Relaxed structures: InAlP2

In InAlP2, every P atom was replaced by N or Sb. Each began in the structure of InAlP2, and the atoms and the lattice relaxed within its symmetry.

InAlP2 (P3m1), relaxed in MS2 (GPAW):
{"group": "P3m1", "cell": {"a": 4.004, "c": 6.608}, "sites": [["Al", "1a", 0, 0, 0.4996], ["In", "1c", "2/3", "1/3", 0.0035], ["P", "1a", 0, 0, 0.8575], ["P", "1c", "2/3", "1/3", 0.3903]]}

InAlSb2 (P3m1), relaxed in MS2 (GPAW):
{"group": "P3m1", "cell": {"a": 4.461, "c": 7.351}, "sites": [["Al", "1a", 0, 0, 0.4991], ["In", "1c", "2/3", "1/3", 0.0031], ["Sb", "1a", 0, 0, 0.8627], ["Sb", "1c", "2/3", "1/3", 0.3861]]}
